Y2CoTiO6 (R-3)

Y2CoTiO6 was modelled from La2CoCrO6 (R-3) by replacing La by Y, then replacing Cr by Ti.

How was it computed?
Structure relaxed by PBEsol in our DFT code. Also run on that structure: r2SCAN-L (VASP). Relaxed separately: the machine-learned potential PET-OMat-S.

Computing times, on virtual CPUs of a shared Intel Xeon server
Method | k-points | One run
PBEsol (our DFT code) | 7×7×7 | 82 s on 1 CPU
r2SCAN-L (VASP) | 7×7×7 | not given
r2SCAN (Quantum ESPRESSO) | 7×7×7 | not given
PET-OMat-S | n/a | under 1 s on 1 CPU
PBEsol+DMFT (w2dynamics) | 8×8×8 | not given
One run is the wall time to compute the 10-atom cell from scratch, at fixed geometry with those k-points, plus any analysis of its bands, orbitals and charges, which differs between methods. DMFT's k-points and times are for primitive cells, which can have fewer atoms, and one run covers its bands and all the iterations of its loop.

PBEsol often misses the gap of magnetic compounds like this one. r2SCAN-L is an orbital-free form of r2SCAN, which takes the density's Laplacian in place of the kinetic energy density. Bulk Y2CoTiO6 was computed with parallel spins. At its relaxed geometry under PBEsol, the lower of two antiparallel starts ends within 15 meV per magnetic atom, so the true order is left open.

What does the calculation predict?
Property | Method and value
Formation energy (eV/atom) | PBEsol gives −2.854
Spin moment per atom (μB) | PBEsol gives 0.30, r2SCAN-L gives 0.20
Volume per atom (Å³) | PBEsol gives 11.07, PET-OMat-S gives 11.91
Bulk modulus (GPa) | PET-OMat-S gives 118

It has no band gap in PBEsol, and the states at the Fermi level are mainly Co d. In VASP, PBEsol converged to another spin state. The hybrid HSE06 in our DFT code has no result, as its electronic state failed the program's own checks. The hybrid HSEsol in our DFT code has no result, as its electronic state failed the program's own checks. Dynamical mean-field theory (PBEsol+DMFT in w2dynamics; U = 8.1 eV and J = 0.88 eV on Co d; U = 4.6 eV and J = 0.57 eV on Ti d; a static U of 8 eV on O p) describes the paramagnet at 600 K. Such results depend on U and J, and a gap is typically 0.6 eV off. The paramagnet is an insulator, whose states are 74% Ti and Co d just below the gap and 84% just above. It has a gap of about 2.9 eV and unscreened d moments of up to 2.8 μB.

What is known of its stability?
At 0 K, PBEsol finds it unstable, with imaginary vibration at the zone centre (down to 120i cm⁻¹).

Where are the atoms?
data_Y2CoTiO6
_symmetry_space_group_name_H-M 'R-3'
_symmetry_Int_Tables_number 148
_cell_length_a 5.477
_cell_length_b 5.477
_cell_length_c 12.787
_cell_angle_alpha 90
_cell_angle_beta 90
_cell_angle_gamma 120
loop_
_atom_site_label
_atom_site_fract_x
_atom_site_fract_y
_atom_site_fract_z
O1 0.0753 0.3475 0.0817
Ti1 0 0 0.5
Co1 0 0 0
Y1 0 0 0.2533